Computed properties of Fe5Al3 (Immm)

This crystal was built from Ni5Al3 (Cmmm) by replacing Ni by Ru, then replacing Ru by Fe.

We optimised the atoms and lattice with plane-wave PBEsol in VASP, keeping the symmetry. For comparison we relaxed it with the machine-learned potential PET-OMat-S.

Computing times, on virtual CPUs of a shared Intel Xeon server
Method | k-points | One run
PBEsol (VASP) | 7×7×7 | not given
PET-OMat-S | n/a | under 1 s on 1 CPU
PBEsol+DMFT (w2dynamics) | 8×8×8 | 17 min on 8 CPUs
One run is the wall time to compute the 16-atom cell from scratch, at fixed geometry with those k-points, plus any analysis of its bands, orbitals and charges, which differs between methods. DMFT's k-points and times are for primitive cells, which can have fewer atoms, and one run covers its bands and all the iterations of its loop.

The density of states is a broadened average over interpolated bands, and can be 20% or more from the value at the Fermi level itself. Bulk Fe5Al3 was computed with one antiparallel order, which can lower its symmetry. At its relaxed geometry under PBEsol, the parallel order ends within 15 meV per magnetic atom, so the true order is left open.

Property | PBEsol | PET-OMat-S
Formation energy (eV/atom) | −0.275 | −0.249
Spin moment per atom (μB) | 0.08 | n/a
Volume per atom (Å³) | 11.13 | 11.62
Bulk modulus (GPa) | n/a | 138
Density of states within 0.4 eV of E_F (states/eV per atom) | 1.08 | n/a

It has no band gap in PBEsol, and the states at the Fermi level are mainly Fe d. r2SCAN in the program VASP has no result, as its relaxation didn't settle in 14 steps. Dynamical mean-field theory (PBEsol+DMFT in w2dynamics; U = 6.6 eV and J = 0.82 eV on Fe d) describes the paramagnet at 600 K. Such results depend on U and J. The paramagnet is a metal whose carriers scatter off the localised d electrons of Fe, so no mass enhancement is given. It has unscreened d moments of up to 2.1 μB.

At 0 K, PET-OMat-S finds no imaginary vibration at the zone centre.

The crystal is orthorhombic, Immm (No. 71), with a = 5.624 Å, b = 7.946 Å, c = 7.968 Å. Its sites are Al 2b (1/2, 0, 0), 8l (0, 0.250, 0.253), 2c (0, 0, 1/2); Fe 2a (0, 0, 0), 8m (0.250, 0, 0.250), 8n (0.239, 0.250, 0), 2d (0, 1/2, 0).